Relaxed structures from a DFT study of As on N's site in InN (P63mc)

They can include metastable forms and reference structures, such as a clean host or a free molecule. Learned potentials proposed many of the starting structures, and made any amorphous part.

A periodic cell (AsIn36N35, charge +2), relaxed in r2SCAN:
72
Lattice="10.6423 0 0 5.3212 9.2165 0 0 0 11.4437" pbc="T T T"
N 9.21 1.224 0.015
In 7.165 2.102 0.124
In 14.267 8.229 0.122
As 10.32 1.853 1.674
N 3.481 2.017 2.145
N 8.774 5.141 2.141
N 12.36 5.073 2.143
N 7.068 8.092 2.14
N 5.267 5.086 2.151
N 10.603 8.168 2.156
N 6.962 2.026 2.269
N 14.105 8.082 2.267
In 1.826 0.87 2.834
In 3.502 4.068 2.832
In 10.538 4.205 2.833
In 8.844 7.148 2.843
In 5.22 0.979 2.872
In 7.032 4.088 2.871
In 5.282 7.115 2.869
In 12.328 7.097 2.868
In 8.536 0.828 3.12
N 1.754 1.009 5
N 5.302 1 5.033
N 3.541 4.095 4.991
N 7.065 4.098 5.032
N 10.619 4.091 5.004
N 5.307 7.142 5.03
N 8.872 7.173 5.003
N 12.384 7.169 5.03
N 8.82 0.997 5.239
In 3.551 2.063 5.665
In 10.652 2.058 5.688
In 5.299 5.109 5.737
In 8.822 5.137 5.679
In 12.428 5.122 5.666
In 7.082 8.147 5.678
In 14.178 8.1 5.748
In 10.626 8.185 5.748
In 7.009 2.087 5.75
N 3.64 2.076 7.821
N 8.824 5.158 7.829
N 12.49 5.181 7.822
N 7.106 8.136 7.827
N 7.112 2.079 7.934
N 5.332 5.123 7.904
N 10.669 8.205 7.914
N 14.228 8.187 7.93
N 10.725 2.096 8.014
In 8.896 1.036 8.25
In 1.953 0.939 8.4
In 10.658 4.294 8.398
In 5.359 1.029 8.617
In 3.558 4.1 8.572
In 7.102 4.125 8.614
In 5.351 7.156 8.611
In 8.888 7.18 8.578
In 12.441 7.194 8.618
N 1.986 0.969 10.557
In 10.949 2.23 10.606
N 10.698 4.315 10.555
N 3.566 4.106 10.741
N 8.905 7.192 10.735
N 5.453 1.055 10.776
N 7.13 4.103 10.773
N 5.343 7.198 10.771
N 12.505 7.265 10.778
In 3.635 2.06 11.422
In 5.342 5.136 11.439
In 8.897 5.145 11.421
In 12.469 5.19 11.423
In 7.126 8.21 11.42
In 10.674 8.213 11.439

A periodic cell (AsIn36N35, charge +4), relaxed in r2SCAN:
72
Lattice="10.6423 0 0 5.3212 9.2165 0 0 0 11.4437" pbc="T T T"
N 9.228 1.242 0.081
In 7.158 2.103 0.13
In 14.263 8.229 0.121
As 10.269 1.784 1.652
N 3.484 2.03 2.14
N 5.262 5.097 2.139
N 8.788 5.135 2.134
N 12.366 5.074 2.138
N 7.086 8.091 2.136
N 10.611 8.17 2.148
N 6.975 2.03 2.292
N 14.12 8.137 2.296
In 1.855 0.858 2.841
In 3.509 4.077 2.84
In 10.542 4.202 2.837
In 5.209 0.974 2.867
In 7.025 4.113 2.862
In 5.298 7.115 2.862
In 8.856 7.142 2.852
In 12.321 7.1 2.867
In 8.488 0.838 3.214
N 1.761 1.005 4.997
N 5.301 0.996 5.019
N 3.551 4.096 4.996
N 7.068 4.116 5.015
N 10.626 4.089 5
N 5.327 7.136 5.013
N 8.892 7.175 5.003
N 12.386 7.165 5.017
N 8.823 1.002 5.339
In 3.557 2.062 5.671
In 10.693 2.076 5.708
In 5.308 5.113 5.749
In 8.83 5.135 5.676
In 12.435 5.12 5.672
In 14.194 8.047 5.74
In 7.096 8.138 5.675
In 6.964 2.126 5.751
In 10.642 8.188 5.757
N 3.641 2.076 7.827
N 8.823 5.161 7.826
N 12.487 5.188 7.83
N 7.107 8.13 7.82
N 7.084 2.1 7.919
N 5.333 5.129 7.91
N 10.674 8.212 7.921
N 14.228 8.158 7.91
In 8.859 1.019 8.05
N 10.718 2.09 8.045
In 1.967 0.925 8.401
In 10.653 4.313 8.406
In 5.36 1.034 8.631
In 3.558 4.103 8.569
In 7.1 4.13 8.62
In 5.35 7.161 8.617
In 8.888 7.181 8.573
In 12.443 7.2 8.629
In 10.879 2.182 10.473
N 1.962 0.977 10.574
N 10.695 4.279 10.588
N 3.57 4.109 10.734
N 8.907 7.193 10.731
N 5.445 1.062 10.793
N 7.134 4.102 10.781
N 5.34 7.209 10.78
N 12.507 7.26 10.794
In 3.616 2.067 11.415
In 5.339 5.134 11.427
In 8.898 5.148 11.417
In 12.471 5.172 11.414
In 7.132 8.208 11.416
In 10.671 8.211 11.432

A periodic cell (AsIn36N35, charge +1, atomic moments summing to 0.7 μB), relaxed in r2SCAN:
72
Lattice="10.6423 0 0 5.3212 9.2165 0 0 0 11.4437" pbc="T T T"
N 3.571 2.043 2.149
N 7.048 2.049 2.148
As 10.631 2.034 2.074
N 12.426 5.14 2.148
N 8.828 5.159 2.147
N 7.113 8.131 2.148
N 14.166 8.145 2.149
N 5.307 5.11 2.161
N 10.642 8.189 2.156
In 3.537 4.091 2.845
In 7.084 4.101 2.843
In 5.319 7.155 2.843
In 5.307 1.005 2.852
In 8.871 7.165 2.852
In 12.396 7.158 2.851
In 1.989 0.856 2.996
In 8.606 0.865 3.007
In 10.611 4.353 2.988
N 5.324 1.019 5.008
N 3.548 4.098 5.006
N 7.089 4.101 5.006
N 5.322 7.162 5.007
N 8.879 7.175 5.013
N 12.413 7.175 5.009
N 1.814 0.998 5.126
N 8.831 1.002 5.123
N 10.639 4.143 5.122
In 3.587 2.074 5.736
In 7.058 2.08 5.74
In 10.647 2.052 5.688
In 5.319 5.12 5.714
In 8.826 5.146 5.737
In 12.455 5.143 5.735
In 7.095 8.143 5.741
In 14.197 8.145 5.741
In 10.646 8.195 5.722
N 10.636 2.044 7.879
N 3.571 2.061 7.882
N 7.056 2.064 7.885
N 5.311 5.114 7.882
N 8.825 5.135 7.881
N 12.439 5.133 7.881
N 7.086 8.148 7.886
N 10.637 8.189 7.886
N 14.185 8.152 7.887
In 1.803 0.994 8.462
In 8.825 1 8.466
In 10.63 4.138 8.46
In 5.313 1.013 8.594
In 3.545 4.096 8.592
In 7.076 4.1 8.594
In 5.314 7.151 8.596
In 8.866 7.167 8.594
In 12.403 7.165 8.594
N 1.828 0.992 10.62
N 8.822 0.999 10.628
N 10.641 4.165 10.616
N 5.324 1.024 10.759
N 3.543 4.095 10.761
N 7.098 4.096 10.762
N 5.322 7.172 10.764
N 8.87 7.171 10.754
N 12.419 7.172 10.758
In 10.652 2.059 10.993
In 3.534 2.039 11.414
In 7.11 2.042 11.413
In 5.32 5.121 11.441
In 8.883 5.117 11.421
In 12.401 5.115 11.416
In 7.097 8.209 11.422
In 10.642 8.192 11.429
In 14.192 8.211 11.417

A periodic cell (AsIn36N35, charge +3, atomic moments summing to 0.7 μB), relaxed in r2SCAN:
72
Lattice="10.6423 0 0 5.3212 9.2165 0 0 0 11.4437" pbc="T T T"
N 9.23 1.236 0.067
In 7.165 2.104 0.113
In 14.27 8.227 0.111
As 10.263 1.809 1.663
N 3.481 2.022 2.139
N 5.26 5.087 2.135
N 8.772 5.147 2.136
N 12.361 5.072 2.137
N 7.076 8.087 2.134
N 10.61 8.172 2.145
N 6.977 2.027 2.275
N 14.115 8.109 2.275
In 1.836 0.858 2.832
In 3.505 4.073 2.832
In 10.531 4.216 2.835
In 8.852 7.153 2.845
In 5.211 0.973 2.866
In 7.025 4.106 2.861
In 5.295 7.106 2.859
In 12.318 7.096 2.864
In 8.472 0.802 3.193
N 1.755 1.007 4.995
N 5.304 0.997 5.018
N 3.546 4.095 4.987
N 7.065 4.109 5.014
N 10.62 4.089 5.002
N 5.319 7.135 5.012
N 8.885 7.177 4.999
N 12.385 7.168 5.016
N 8.822 0.998 5.306
In 3.554 2.062 5.66
In 6.977 2.116 5.748
In 10.678 2.069 5.703
In 5.302 5.109 5.74
In 8.821 5.141 5.67
In 12.433 5.121 5.662
In 7.09 8.14 5.668
In 14.189 8.058 5.742
In 10.635 8.187 5.749
N 3.641 2.074 7.817
N 8.823 5.159 7.821
N 12.488 5.184 7.821
N 7.106 8.131 7.817
N 7.092 2.094 7.921
N 5.332 5.123 7.903
N 10.673 8.207 7.914
N 14.229 8.165 7.914
N 10.72 2.09 8.04
In 8.867 1.021 8.105
In 1.966 0.926 8.398
In 10.656 4.308 8.4
In 5.358 1.03 8.62
In 3.558 4.099 8.564
In 7.102 4.129 8.613
In 5.353 7.156 8.609
In 8.889 7.18 8.571
In 12.442 7.195 8.621
In 10.899 2.197 10.498
N 1.965 0.971 10.571
N 10.693 4.29 10.577
N 3.565 4.104 10.731
N 8.908 7.193 10.728
N 5.451 1.059 10.782
N 7.133 4.103 10.773
N 5.343 7.2 10.77
N 12.508 7.262 10.785
In 3.623 2.063 11.412
In 5.338 5.132 11.424
In 8.895 5.15 11.419
In 12.47 5.178 11.413
In 7.13 8.203 11.416
In 10.673 8.212 11.429

A periodic cell (AsIn36N35), relaxed in r2SCAN:
72
Lattice="10.6423 0 0 5.3212 9.2165 0 0 0 11.4437" pbc="T T T"
In 5.343 5.12 0.009
As 10.649 2.026 2.064
N 3.615 2.042 2.156
N 7.059 2.045 2.155
N 5.337 5.115 2.172
N 8.856 5.151 2.154
N 12.458 5.156 2.157
N 7.132 8.14 2.154
N 14.182 8.14 2.155
N 10.657 8.184 2.164
In 3.561 4.088 2.845
In 7.112 4.087 2.846
In 5.335 7.167 2.847
In 5.337 1.01 2.855
In 8.886 7.16 2.852
In 12.427 7.164 2.855
In 2.004 0.892 2.973
In 8.672 0.896 2.968
In 10.657 4.331 2.968
N 5.344 1.014 5.022
N 3.575 4.098 5.014
N 7.111 4.098 5.015
N 5.342 7.162 5.016
N 8.899 7.171 5.02
N 12.432 7.171 5.022
N 1.843 0.997 5.12
N 8.85 1 5.119
N 10.665 4.145 5.115
In 10.666 2.046 5.664
In 3.604 2.068 5.738
In 7.087 2.067 5.735
In 5.344 5.121 5.72
In 8.857 5.138 5.733
In 12.472 5.138 5.736
In 7.117 8.153 5.735
In 10.666 8.192 5.732
In 14.213 8.157 5.735
N 10.658 2.039 7.869
N 3.595 2.062 7.886
N 7.083 2.061 7.885
N 5.339 5.114 7.891
N 8.853 5.13 7.881
N 12.466 5.129 7.884
N 7.111 8.148 7.884
N 10.66 8.186 7.897
N 14.208 8.151 7.886
In 1.825 0.996 8.469
In 8.852 0.998 8.48
In 10.659 4.128 8.466
In 5.338 1.015 8.598
In 3.572 4.094 8.6
In 7.106 4.094 8.599
In 5.339 7.154 8.599
In 8.887 7.162 8.597
In 12.43 7.161 8.598
N 1.849 0.991 10.62
N 8.837 0.991 10.632
N 10.664 4.159 10.616
N 5.341 1.021 10.758
N 3.567 4.093 10.767
N 7.12 4.093 10.765
N 5.342 7.17 10.765
N 8.889 7.166 10.756
N 12.437 7.165 10.757
In 10.664 2.05 11.03
In 3.554 2.036 11.432
In 7.126 2.038 11.431
In 8.908 5.111 11.429
In 12.421 5.11 11.432
In 7.118 8.21 11.43
In 10.663 8.189 11.435
In 14.209 8.205 11.432

A periodic cell (AsIn70N69), relaxed in r2SCAN:
140
Lattice="10.6423 6.1444 -5.7219 3.5474 12.2887 5.7219 12.4161 -3.0722 5.7219" pbc="T T T"
N 8.802 5.033 -3.571
N 12.469 5.045 -3.571
As 10.639 8.191 -3.59
In 7.042 4.03 -2.869
In 10.639 4.119 -2.881
In 8.608 7.017 -2.764
In 12.674 7.025 -2.76
N 1.829 0.997 -0.819
N 7.079 4.085 -0.699
N 10.638 4.109 -0.712
N 14.196 4.095 -0.719
N 17.736 4.093 -0.714
N 15.986 7.167 -0.699
N 14.19 10.239 -0.698
N 12.427 13.33 -0.699
N 8.82 7.138 -0.623
N 12.469 7.142 -0.619
N 10.647 10.295 -0.622
In 10.642 8.191 -0.076
In 3.541 2.037 -0.012
In 7.092 2.039 -0.009
In 14.206 2.049 -0.042
In 10.633 2.055 -0.048
In 5.308 5.113 -0.003
In 8.856 5.086 0.024
In 12.42 5.087 0.017
In 15.965 5.117 -0.021
In 19.52 5.105 -0.02
In 7.06 8.198 0.023
In 14.229 8.205 0.023
In 17.762 8.186 -0.006
In 8.843 11.283 0.015
In 12.445 11.29 0.022
In 15.964 11.265 -0.012
In 14.196 14.361 -0.006
N 5.335 -1.031 2.15
N 10.633 2.065 2.114
N 14.213 2.065 2.119
N 15.918 5.126 2.145
N 19.405 5.107 2.149
N 10.64 8.191 2.111
N 19.487 11.286 2.138
N 10.623 14.294 2.145
N 17.744 14.304 2.138
N 3.653 2.041 2.158
N 17.719 2.038 2.159
N 7.143 2.053 2.157
N 5.312 5.116 2.166
N 8.858 5.112 2.183
N 12.398 5.107 2.175
N 1.82 5.215 2.157
N 7.082 8.188 2.182
N 14.198 8.198 2.183
N 17.75 8.188 2.162
N 21.247 8.273 2.15
N 8.848 11.255 2.173
N 12.425 11.268 2.182
N 15.96 11.263 2.158
N 14.192 14.35 2.162
In 12.421 1.069 2.75
In 8.899 1.017 2.844
In 15.948 1.016 2.85
In 8.874 7.172 2.826
In 12.406 7.169 2.817
In 15.973 7.165 2.839
In 19.529 7.154 2.841
In 10.637 10.231 2.818
In 17.736 10.239 2.838
In 21.259 10.304 2.836
In 12.417 13.322 2.838
In 15.962 13.313 2.838
In 19.521 13.318 2.828
In 17.78 16.329 2.836
In 5.403 1.013 2.852
In 3.534 4.089 2.853
In 7.083 4.093 2.858
In 10.629 4.09 2.861
In 14.17 4.095 2.855
In 17.655 4.084 2.853
In 5.311 7.161 2.857
In 7.082 10.233 2.86
In 14.194 10.243 2.861
In 8.856 13.296 2.855
In 23.064 7.458 2.958
N 10.592 -2.079 4.897
N 12.422 1.086 4.901
N 8.89 1.011 5.018
N 15.95 1.015 5.023
N 7.091 4.088 5.025
N 10.638 4.092 5.024
N 14.187 4.097 5.021
N 17.721 4.087 5.023
N 5.313 7.168 5.025
N 8.87 7.168 4.999
N 12.408 7.163 4.989
N 15.967 7.159 5.001
N 19.52 7.157 5.01
N 7.09 10.237 5.023
N 10.634 10.234 4.99
N 14.189 10.239 5.029
N 17.743 10.241 5.012
N 21.288 10.244 5.003
N 3.548 10.263 5.018
N 8.869 13.308 5.021
N 12.41 13.319 5
N 15.968 13.316 5.012
N 19.524 13.319 4.993
N 23.056 13.312 5.009
In 12.416 -1.021 5.335
In 10.662 2.042 5.706
In 14.178 2.047 5.71
In 8.864 5.124 5.693
In 12.41 5.123 5.699
In 15.955 5.122 5.713
In 7.096 8.187 5.692
In 10.642 8.192 5.688
In 14.186 8.175 5.67
In 17.739 8.182 5.674
In 5.325 11.284 5.706
In 8.868 11.257 5.699
In 12.398 11.27 5.67
In 15.966 11.266 5.695
In 19.521 11.278 5.681
In 23.057 11.267 5.702
In 21.287 14.338 5.708
In 24.823 14.352 5.703
N 14.191 8.169 7.834
N 17.747 8.177 7.837
N 12.396 11.278 7.834
N 19.536 11.277 7.842
N 12.417 5.136 7.872
N 15.991 5.16 7.879
N 10.649 8.196 7.859
N 15.967 11.267 7.878
In 14.153 10.22 8.466
In 17.778 10.223 8.473
In 14.22 4.172 8.575
In 12.417 7.18 8.562
In 15.973 7.199 8.566
In 10.652 10.236 8.561

A periodic cell (AsIn70N69, charge +1, atomic moments summing to 0.8 μB), relaxed in r2SCAN:
140
Lattice="10.6423 6.1444 -5.7219 3.5474 12.2887 5.7219 12.4161 -3.0722 5.7219" pbc="T T T"
N 12.468 5.044 -3.574
N 8.815 5.052 -3.576
As 10.638 8.196 -3.612
In 7.043 4.038 -2.869
In 10.644 4.113 -2.881
In 8.587 7.022 -2.753
In 12.679 7.016 -2.754
N 1.831 0.996 -0.822
N 7.081 4.088 -0.703
N 10.638 4.112 -0.714
N 14.195 4.095 -0.72
N 17.735 4.093 -0.713
N 15.985 7.169 -0.701
N 14.188 10.238 -0.7
N 12.426 13.327 -0.702
N 8.82 7.142 -0.626
N 12.467 7.143 -0.619
N 10.644 10.295 -0.623
In 10.646 8.191 -0.067
In 3.543 2.037 -0.015
In 7.094 2.04 -0.009
In 10.633 2.057 -0.048
In 14.207 2.051 -0.042
In 5.309 5.114 -0.005
In 8.859 5.085 0.025
In 12.422 5.086 0.02
In 15.963 5.119 -0.023
In 19.516 5.106 -0.027
In 7.058 8.203 0.026
In 14.229 8.205 0.024
In 17.759 8.188 -0.008
In 8.839 11.286 0.019
In 12.448 11.289 0.023
In 15.963 11.265 -0.01
In 14.197 14.359 -0.008
N 5.336 -1.031 2.148
N 10.631 2.069 2.113
N 14.214 2.067 2.12
N 15.917 5.129 2.143
N 19.405 5.113 2.146
N 10.638 8.193 2.113
N 21.24 8.279 2.147
N 19.483 11.288 2.139
N 10.63 14.303 2.142
N 17.742 14.304 2.139
N 3.647 2.043 2.155
N 17.722 2.041 2.157
N 7.141 2.057 2.155
N 5.31 5.117 2.163
N 8.857 5.115 2.18
N 12.398 5.109 2.176
N 1.811 5.199 2.155
N 7.082 8.19 2.181
N 14.194 8.2 2.182
N 17.743 8.191 2.16
N 8.85 11.26 2.175
N 12.423 11.268 2.18
N 15.956 11.264 2.159
N 14.19 14.349 2.16
In 12.419 1.073 2.744
In 8.897 1.019 2.842
In 15.948 1.017 2.847
In 8.873 7.173 2.831
In 12.405 7.171 2.821
In 15.968 7.168 2.84
In 19.518 7.163 2.84
In 10.637 10.233 2.822
In 17.732 10.243 2.839
In 21.254 10.311 2.835
In 12.418 13.321 2.84
In 15.961 13.312 2.84
In 19.52 13.32 2.828
In 17.782 16.329 2.835
In 5.402 1.012 2.851
In 3.538 4.088 2.854
In 7.083 4.095 2.859
In 10.627 4.092 2.862
In 14.169 4.096 2.856
In 17.649 4.086 2.852
In 5.312 7.162 2.86
In 7.084 10.235 2.863
In 14.192 10.244 2.864
In 8.86 13.302 2.855
In 23.045 7.476 2.968
N 10.589 -2.079 4.895
N 12.421 1.088 4.9
N 8.888 1.013 5.017
N 15.951 1.016 5.021
N 7.09 4.09 5.024
N 10.636 4.095 5.025
N 14.187 4.098 5.022
N 17.721 4.089 5.02
N 5.312 7.167 5.025
N 8.87 7.17 5
N 12.407 7.165 4.991
N 15.965 7.16 5.002
N 19.52 7.158 5.008
N 7.091 10.237 5.023
N 10.635 10.235 4.991
N 14.19 10.241 5.031
N 17.743 10.242 5.014
N 21.288 10.244 5.001
N 3.548 10.262 5.016
N 8.871 13.31 5.02
N 12.411 13.32 5
N 15.967 13.317 5.014
N 19.524 13.319 4.993
N 23.056 13.312 5.009
In 12.419 -1.022 5.307
In 10.658 2.046 5.701
In 14.179 2.049 5.703
In 8.861 5.126 5.694
In 12.409 5.126 5.698
In 15.955 5.124 5.711
In 7.095 8.187 5.695
In 10.642 8.193 5.69
In 14.185 8.177 5.671
In 17.737 8.182 5.674
In 5.327 11.281 5.702
In 8.869 11.258 5.699
In 12.399 11.271 5.671
In 15.966 11.267 5.696
In 19.521 11.279 5.679
In 23.058 11.266 5.698
In 21.287 14.339 5.705
In 24.824 14.351 5.693
N 14.191 8.169 7.836
N 17.747 8.173 7.836
N 12.395 11.279 7.835
N 19.538 11.277 7.84
N 12.417 5.135 7.872
N 15.987 5.152 7.878
N 10.649 8.196 7.86
N 15.969 11.268 7.882
In 14.153 10.222 8.46
In 17.78 10.221 8.468
In 14.214 4.168 8.574
In 12.417 7.181 8.561
In 15.971 7.196 8.564
In 10.652 10.237 8.56

A periodic cell (AsIn36N35, charge +3, net moment 1 μB), relaxed in HSE06:
72
Lattice="10.6423 0 0 5.3212 9.2165 0 0 0 11.4437" pbc="T T T"
N 9.239 1.236 0.124
In 7.154 2.116 0.122
In 14.274 8.207 0.125
As 10.236 1.811 1.673
N 3.467 2.025 2.129
N 5.273 5.09 2.142
N 8.783 5.148 2.13
N 12.361 5.059 2.125
N 7.077 8.1 2.129
N 10.62 8.179 2.152
N 6.996 2.03 2.284
N 14.12 8.101 2.282
In 1.842 0.855 2.844
In 3.51 4.075 2.832
In 10.537 4.229 2.833
In 8.854 7.157 2.838
In 5.202 0.987 2.861
In 7.042 4.115 2.87
In 5.308 7.111 2.87
In 12.323 7.075 2.859
In 8.42 0.753 3.207
N 1.757 1.007 4.998
N 5.301 1.004 5.014
N 3.545 4.094 4.99
N 7.071 4.116 5.021
N 10.62 4.09 4.994
N 5.327 7.137 5.02
N 8.882 7.178 4.997
N 12.386 7.162 5.012
N 8.817 0.992 5.287
In 3.552 2.064 5.675
In 6.973 2.123 5.738
In 10.676 2.069 5.668
In 5.304 5.11 5.739
In 8.828 5.146 5.683
In 12.431 5.118 5.671
In 14.192 8.046 5.735
In 7.094 8.144 5.685
In 10.635 8.19 5.743
N 3.635 2.072 7.829
N 8.827 5.161 7.83
N 12.486 5.182 7.825
N 7.109 8.136 7.832
N 7.091 2.092 7.906
N 5.335 5.125 7.901
N 10.674 8.209 7.907
N 14.227 8.163 7.902
N 10.708 2.086 8.032
In 8.866 1.019 8.059
In 1.959 0.931 8.409
In 10.656 4.304 8.402
In 5.361 1.028 8.615
In 3.563 4.104 8.564
In 7.104 4.127 8.608
In 5.353 7.157 8.607
In 8.895 7.183 8.572
In 12.441 7.198 8.614
In 10.868 2.187 10.487
N 1.939 0.986 10.585
N 10.693 4.27 10.576
N 3.572 4.109 10.73
N 8.915 7.197 10.729
N 5.451 1.062 10.78
N 7.137 4.102 10.771
N 5.345 7.202 10.77
N 12.512 7.259 10.781
In 3.618 2.068 11.4
In 5.342 5.133 11.428
In 8.899 5.152 11.411
In 12.469 5.171 11.401
In 7.134 8.204 11.411
In 10.683 8.216 11.433

A periodic cell (AsIn36N35, charge +2), relaxed in HSE06:
72
Lattice="10.6423 0 0 5.3212 9.2165 0 0 0 11.4437" pbc="T T T"
N 9.24 1.24 0.14
In 7.17 2.103 0.152
In 14.272 8.229 0.152
As 10.286 1.835 1.753
N 3.486 2.026 2.13
N 5.274 5.091 2.148
N 8.776 5.148 2.129
N 12.368 5.075 2.13
N 7.076 8.092 2.128
N 10.608 8.171 2.156
N 6.958 2.027 2.296
N 14.103 8.081 2.296
In 1.841 0.868 2.814
In 3.507 4.072 2.828
In 10.543 4.223 2.815
In 8.848 7.152 2.84
In 5.206 0.982 2.869
In 7.04 4.099 2.87
In 5.296 7.118 2.869
In 12.323 7.086 2.868
In 8.494 0.806 3.177
N 1.761 1.007 4.982
N 5.29 1 5.027
N 3.546 4.096 4.992
N 7.071 4.113 5.027
N 10.622 4.096 4.986
N 5.323 7.14 5.025
N 8.876 7.174 5.002
N 12.378 7.156 5.026
N 8.809 0.989 5.311
In 10.67 2.066 5.647
In 3.545 2.063 5.675
In 6.975 2.108 5.731
In 5.305 5.112 5.737
In 8.833 5.139 5.683
In 12.427 5.114 5.676
In 14.181 8.058 5.729
In 7.091 8.153 5.682
In 10.63 8.187 5.743
N 3.632 2.074 7.832
N 8.834 5.155 7.835
N 12.483 5.178 7.832
N 7.107 8.145 7.833
N 7.092 2.089 7.907
N 5.337 5.127 7.904
N 10.671 8.208 7.91
N 14.224 8.168 7.905
N 10.72 2.093 7.966
In 8.887 1.033 8.057
In 1.929 0.955 8.412
In 10.661 4.266 8.411
In 5.36 1.03 8.616
In 3.564 4.105 8.569
In 7.105 4.122 8.611
In 5.348 7.163 8.61
In 8.891 7.182 8.571
In 12.44 7.197 8.617
N 1.965 0.981 10.572
In 10.908 2.204 10.643
N 10.701 4.287 10.571
N 3.575 4.111 10.736
N 8.913 7.195 10.728
N 5.461 1.06 10.78
N 7.136 4.095 10.774
N 5.339 7.205 10.773
N 12.514 7.269 10.781
In 3.634 2.066 11.411
In 5.347 5.136 11.436
In 8.897 5.15 11.413
In 12.475 5.186 11.413
In 7.132 8.204 11.411
In 10.682 8.217 11.441

A periodic cell (AsIn36N35), relaxed in HSE06:
72
Lattice="10.6423 0 0 5.3212 9.2165 0 0 0 11.4437" pbc="T T T"
In 5.329 5.127 0.006
N 3.602 2.05 2.147
N 7.043 2.049 2.15
As 10.642 2.036 2.069
N 8.845 5.161 2.148
N 12.446 5.163 2.147
N 7.121 8.147 2.148
N 14.165 8.143 2.148
N 5.324 5.121 2.168
N 10.643 8.19 2.161
In 5.321 1.018 2.847
In 3.547 4.094 2.837
In 7.101 4.093 2.839
In 5.323 7.174 2.839
In 8.873 7.168 2.847
In 12.412 7.168 2.848
In 2.001 0.895 2.97
In 8.645 0.893 2.969
In 10.646 4.35 2.966
N 5.329 1.021 5.015
N 3.56 4.103 5.008
N 7.098 4.103 5.01
N 5.328 7.169 5.01
N 8.883 7.177 5.016
N 12.417 7.177 5.015
N 1.827 1.002 5.114
N 8.833 1.003 5.113
N 10.65 4.152 5.111
In 3.59 2.074 5.732
In 7.069 2.073 5.732
In 10.651 2.053 5.656
In 5.329 5.126 5.711
In 8.842 5.145 5.731
In 12.458 5.145 5.73
In 7.102 8.158 5.733
In 10.651 8.198 5.723
In 14.198 8.158 5.734
N 10.643 2.048 7.854
N 3.578 2.067 7.88
N 7.066 2.067 7.88
N 5.322 5.121 7.884
N 8.838 5.136 7.879
N 12.449 5.136 7.878
N 7.095 8.157 7.881
N 10.643 8.192 7.889
N 14.192 8.157 7.882
In 1.806 1.006 8.466
In 8.837 1.006 8.468
In 10.643 4.134 8.464
In 5.322 1.021 8.594
In 3.555 4.1 8.593
In 7.088 4.1 8.594
In 5.322 7.16 8.595
In 8.872 7.17 8.593
In 12.413 7.169 8.593
N 1.832 1.001 10.618
N 8.827 1.002 10.62
N 10.65 4.162 10.616
N 5.33 1.028 10.752
N 3.554 4.1 10.759
N 7.104 4.1 10.759
N 5.328 7.176 10.761
N 8.877 7.174 10.751
N 12.423 7.175 10.752
In 10.651 2.057 11.029
In 3.543 2.043 11.422
In 7.116 2.044 11.425
In 8.892 5.119 11.423
In 12.409 5.12 11.422
In 7.104 8.217 11.424
In 10.649 8.198 11.433
In 14.195 8.216 11.424

A periodic cell (AsIn36N35, charge +1, net moment 1 μB), relaxed in HSE06:
72
Lattice="10.6423 0 0 5.3212 9.2165 0 0 0 11.4437" pbc="T T T"
As 10.648 2.042 2.045
N 3.57 2.047 2.147
N 7.072 2.055 2.144
N 12.431 5.145 2.146
N 8.837 5.168 2.144
N 7.122 8.135 2.144
N 14.182 8.155 2.145
N 5.315 5.111 2.161
N 10.653 8.198 2.156
In 5.316 1.014 2.849
In 3.543 4.098 2.846
In 7.095 4.11 2.844
In 5.33 7.157 2.843
In 8.882 7.172 2.848
In 12.409 7.163 2.847
In 1.997 0.85 2.994
In 8.61 0.86 3.007
In 10.616 4.372 2.986
N 5.335 1.026 5.005
N 3.559 4.104 5.007
N 7.1 4.107 5.007
N 5.333 7.166 5.007
N 8.888 7.181 5.012
N 12.424 7.182 5.006
N 1.823 1.001 5.116
N 8.841 1.006 5.111
N 10.649 4.151 5.114
In 3.593 2.077 5.732
In 7.068 2.085 5.738
In 10.657 2.059 5.681
In 5.329 5.125 5.715
In 12.461 5.149 5.731
In 8.839 5.152 5.737
In 7.105 8.15 5.741
In 14.207 8.15 5.74
In 10.655 8.201 5.721
N 3.582 2.066 7.877
N 7.071 2.069 7.88
N 10.647 2.05 7.872
N 5.324 5.12 7.882
N 8.839 5.141 7.879
N 12.451 5.14 7.876
N 7.099 8.155 7.883
N 10.649 8.196 7.885
N 14.197 8.159 7.882
In 1.817 1 8.462
In 8.836 1.004 8.464
In 10.645 4.146 8.46
In 5.326 1.021 8.589
In 3.558 4.102 8.587
In 7.09 4.105 8.59
In 5.327 7.157 8.593
In 8.879 7.173 8.592
In 12.417 7.172 8.59
N 1.836 0.998 10.618
N 8.834 1.003 10.623
N 10.651 4.168 10.613
N 5.334 1.032 10.755
N 3.553 4.1 10.756
N 7.107 4.102 10.757
N 5.332 7.175 10.759
N 8.882 7.177 10.751
N 12.429 7.177 10.753
In 10.659 2.062 10.973
In 3.544 2.045 11.405
In 7.12 2.049 11.402
In 5.329 5.125 11.439
In 8.891 5.123 11.416
In 12.411 5.121 11.41
In 7.107 8.211 11.416
In 10.654 8.199 11.426
In 14.202 8.214 11.408
